Relaxed structures: MoNi2

In MoNi2, every Mo atom was replaced by Nb, Ta or W. Each began in the structure of MoNi2, and the atoms and the lattice relaxed within its symmetry.

MoNi2 (P6/mmm), relaxed in BEEF-vdW (VASP):
{"group": "P6/mmm", "cell": {"a": 4.118, "c": 2.543}, "sites": [["Mo", "1a", 0, 0, 0], ["Ni", "2d", "1/3", "2/3", 0.5]]}

MoNi2 (P6/mmm), relaxed in LDA (Quantum ESPRESSO):
{"group": "P6/mmm", "cell": {"a": 4.011, "c": 2.487}, "sites": [["Mo", "1a", 0, 0, 0], ["Ni", "2d", "1/3", "2/3", 0.5]]}

MoNi2 (P6/mmm), relaxed in LAK (VASP):
{"group": "P6/mmm", "cell": {"a": 4.144, "c": 2.54}, "sites": [["Mo", "1a", 0, 0, 0], ["Ni", "2d", "1/3", "2/3", 0.5]]}

MoNi2 (P6/mmm), relaxed in WC (SIESTA):
{"group": "P6/mmm", "cell": {"a": 4.058, "c": 2.517}, "sites": [["Mo", "1a", 0, 0, 0], ["Ni", "2d", "1/3", "2/3", 0.5]]}

NbNi2 (P6/mmm), unstable to distortion according to a learned potential, relaxed in PBEsol (VASP):
{"group": "P6/mmm", "cell": {"a": 4.11, "c": 2.593}, "sites": [["Nb", "1a", 0, 0, 0], ["Ni", "2d", "1/3", "2/3", 0.5]]}

NbNi2 (P6/mmm), unstable to distortion according to a learned potential, relaxed in BEEF-vdW (VASP):
{"group": "P6/mmm", "cell": {"a": 4.181, "c": 2.636}, "sites": [["Nb", "1a", 0, 0, 0], ["Ni", "2d", "1/3", "2/3", 0.5]]}

NbNi2 (P6/mmm), unstable to distortion according to a learned potential, relaxed in LDA (Quantum ESPRESSO):
{"group": "P6/mmm", "cell": {"a": 4.073, "c": 2.572}, "sites": [["Nb", "1a", 0, 0, 0], ["Ni", "2d", "1/3", "2/3", 0.5]]}

NbNi2 (P6/mmm), unstable to distortion according to a learned potential, relaxed in LAK (VASP):
{"group": "P6/mmm", "cell": {"a": 4.212, "c": 2.629}, "sites": [["Nb", "1a", 0, 0, 0], ["Ni", "2d", "1/3", "2/3", 0.5]]}

TaNi2 (P6/mmm), unstable to distortion according to a learned potential, relaxed in r2SCAN (VASP):
{"group": "P6/mmm", "cell": {"a": 4.114, "c": 2.634}, "sites": [["Ni", "2d", "1/3", "2/3", 0.5], ["Ta", "1a", 0, 0, 0]]}

TaNi2 (P6/mmm), unstable to distortion according to a learned potential, relaxed in PBEsol (VASP):
{"group": "P6/mmm", "cell": {"a": 4.094, "c": 2.625}, "sites": [["Ni", "2d", "1/3", "2/3", 0.5], ["Ta", "1a", 0, 0, 0]]}

TaNi2 (P6/mmm), unstable to distortion according to a learned potential, relaxed in BEEF-vdW (VASP):
{"group": "P6/mmm", "cell": {"a": 4.163, "c": 2.666}, "sites": [["Ni", "2d", "1/3", "2/3", 0.5], ["Ta", "1a", 0, 0, 0]]}

TaNi2 (P6/mmm), unstable to distortion according to a learned potential, relaxed in LDA (Quantum ESPRESSO):
{"group": "P6/mmm", "cell": {"a": 4.057, "c": 2.597}, "sites": [["Ni", "2d", "1/3", "2/3", 0.5], ["Ta", "1a", 0, 0, 0]]}

TaNi2 (P6/mmm), unstable to distortion according to a learned potential, relaxed in LAK (VASP):
{"group": "P6/mmm", "cell": {"a": 4.184, "c": 2.664}, "sites": [["Ni", "2d", "1/3", "2/3", 0.5], ["Ta", "1a", 0, 0, 0]]}

WNi2 (P6/mmm), relaxed in LDA (Quantum ESPRESSO):
{"group": "P6/mmm", "cell": {"a": 4.008, "c": 2.519}, "sites": [["Ni", "2d", "1/3", "2/3", 0.5], ["W", "1a", 0, 0, 0]]}

WNi2 (P6/mmm), relaxed in LAK (VASP):
{"group": "P6/mmm", "cell": {"a": 4.132, "c": 2.563}, "sites": [["Ni", "2d", "1/3", "2/3", 0.5], ["W", "1a", 0, 0, 0]]}

WNi2 (P6/mmm), relaxed in WC (SIESTA):
{"group": "P6/mmm", "cell": {"a": 4.056, "c": 2.545}, "sites": [["Ni", "2d", "1/3", "2/3", 0.5], ["W", "1a", 0, 0, 0]]}

NbNi2 (P6/mmm), held on the lattice of MoNi2, spin-polarized, relaxed in r2SCAN (VASP):
{"group": "P6/mmm", "cell": {"a": 4.069, "c": 2.513}, "sites": [["Nb", "1a", 0, 0, 0], ["Ni", "2d", "1/3", "2/3", 0.5]]}

NbNi2 (P6/mmm), held on the lattice of MoNi2, spin-polarized, relaxed in PBEsol (VASP):
{"group": "P6/mmm", "cell": {"a": 4.047, "c": 2.508}, "sites": [["Nb", "1a", 0, 0, 0], ["Ni", "2d", "1/3", "2/3", 0.5]]}

NbNi2 (P6/mmm), held on the lattice of MoNi2, spin-polarized, relaxed in BEEF-vdW (VASP):
{"group": "P6/mmm", "cell": {"a": 4.118, "c": 2.543}, "sites": [["Nb", "1a", 0, 0, 0], ["Ni", "2d", "1/3", "2/3", 0.5]]}

NbNi2 (P6/mmm), held on the lattice of MoNi2, spin-polarized, relaxed in LDA (Quantum ESPRESSO):
{"group": "P6/mmm", "cell": {"a": 4.011, "c": 2.487}, "sites": [["Nb", "1a", 0, 0, 0], ["Ni", "2d", "1/3", "2/3", 0.5]]}

NbNi2 (P6/mmm), held on the lattice of MoNi2, spin-polarized, relaxed in LAK (VASP):
{"group": "P6/mmm", "cell": {"a": 4.144, "c": 2.54}, "sites": [["Nb", "1a", 0, 0, 0], ["Ni", "2d", "1/3", "2/3", 0.5]]}
